Computed properties of Zr4O7Se (Pmm2)

This crystal was built from Zr4O7S (Pmm2; itself made from ZrO2 by substitution) by replacing S by Se.

Method
We optimised the atoms and lattice with plane-wave PBEsol, keeping the symmetry. We then ran the hybrid HSE03 on the result. For comparison we relaxed it with the machine-learned potential MACE-MPA-0.

Computing times, on virtual CPUs of a shared Intel Xeon (Granite Rapids) server
Method | k-points | One run
PBEsol | 8×9×3 | 2 min on 1 CPU
r2SCAN | 8×9×3 | 94 s on 1 CPU
HSE03 | 5×5×2 | 6.7 min on 1 CPU
MACE-MPA-0 | n/a | under 1 s on 1 CPU
One run is the wall time to compute the 12-atom cell from scratch, at fixed geometry with those k-points, plus any analysis of its bands, orbitals and charges, which differs between methods.

A machine-learned potential finds that this structure, once disturbed, distorts and gains at least 9 meV per atom.

Properties
Property | PBEsol | HSE03 | MACE-MPA-0
Band gap (eV) | 1.16 | 1.84 | n/a
Formation energy (eV/atom) | −3.119 | n/a | −3.108
Volume per atom (Å³) | 13.47 | n/a | 14.14
Harmonic-mean electron mass (m_e) | 0.690 | n/a | n/a

In PBEsol the gap is direct; the valence edge is mainly Se p; the conduction edge is mainly Zr d.

Stability
At 0 K, MACE-MPA-0 finds it unstable, with imaginary vibration at the zone centre (down to 134i cm⁻¹).

Structure
The crystal is orthorhombic (Pmm2). Its primitive cell in JSON:
{"lattice_angstrom": [[3.7534, 0.0, 0.0], [0.0, 3.4903, 0.0], [0.0, 0.0, 12.3397]], "species": ["O", "O", "O", "O", "O", "O", "O", "Se", "Zr", "Zr", "Zr", "Zr"], "fractional": [[0.0, 0.5, 0.1901], [0.0, 0.5, 0.3956], [0.5, 0.0, 0.3488], [0.5, 0.0, 0.1301], [0.0, 0.5, 0.607], [0.0, 0.5, 0.9803], [0.5, 0.0, 0.5584], [0.5, 0.0, 0.8259], [0.0, 0.0, 0.0545], [0.5, 0.5, 0.2595], [0.0, 0.0, 0.4759], [0.5, 0.5, 0.6739]]}